Crystal record: In4B2N3As3 (P3m1)

This crystal was derived from In4Ga2N3As3 (P3m1; itself made from InN by substitution) by replacing Ga by B.

How was it computed?
The geometry is from r2SCAN (VASP, 520 eV cutoff) under symmetry constraints. Single-point runs followed with the hybrid HSE06 (VASP).

Computing times, on virtual CPUs of a shared Intel Xeon server
Method | k-points | One run
r2SCAN (VASP) | 10×10×2 | 3.7 min on 4 CPUs
TM (VASP) | 10×10×2 | 42 min on 2 CPUs
HSE06 (VASP) | 10×10×2 | 39 min on 16 CPUs
One run is the wall time to compute the 12-atom cell from scratch, at fixed geometry with those k-points, plus any analysis of its bands, orbitals and charges, which differs between methods. HSE06 (VASP) takes its exact exchange from every second k-point along each axis.

An atom moved by 1.1 Å as the cell relaxed, so its bonds may not be those that it was built with. The cell's proportions changed by 41% as it relaxed. A machine-learned potential finds that this structure, once disturbed, distorts and gains at least 281 meV per atom. HSE06 tends to make a metal's bands too wide and its moments too large, so a GGA is often nearer to measurement. The density of states is a broadened average over interpolated bands, and can be 20% or more from the value at the Fermi level itself.

Where are the atoms?
data_In4B2N3As3
_symmetry_space_group_name_H-M 'P3m1'
_symmetry_Int_Tables_number 156
_cell_length_a 3.202
_cell_length_b 3.202
_cell_length_c 23.382
_cell_angle_alpha 90
_cell_angle_beta 90
_cell_angle_gamma 120
loop_
_atom_site_label
_atom_site_fract_x
_atom_site_fract_y
_atom_site_fract_z
N1 0 0 0.1178
N2 0 0 0.4684
N3 0.3333 0.6667 0.9837
B1 0.3333 0.6667 0.1383
B2 0 0 0.6564
As1 0.3333 0.6667 0.2272
As2 0.3333 0.6667 0.6233
As3 0 0 0.7437
In1 0 0 0.0243
In2 0.3333 0.6667 0.5094
In3 0 0 0.376
In4 0.3333 0.6667 0.8916

What is known of its stability?
At 0 K, the machine-learned potential MACE-MPA-0 finds it unstable, with imaginary vibration at the zone centre (down to 85i cm⁻¹). In r2SCAN it is unstable against its elements.

What does the calculation predict?
Method | Formation energy (eV/atom) | Volume per atom (Å³) | Density of states within 0.4 eV of E_F (states/eV per atom)
r2SCAN | 0.296 | 17.31 | 0.23
HSE06 | n/a | n/a | 0.17

It has no band gap in r2SCAN. It has none in HSE06 either. The machine-learned potential MACE-MPA-0 disagrees on the volume per atom, giving 18.56 Å³.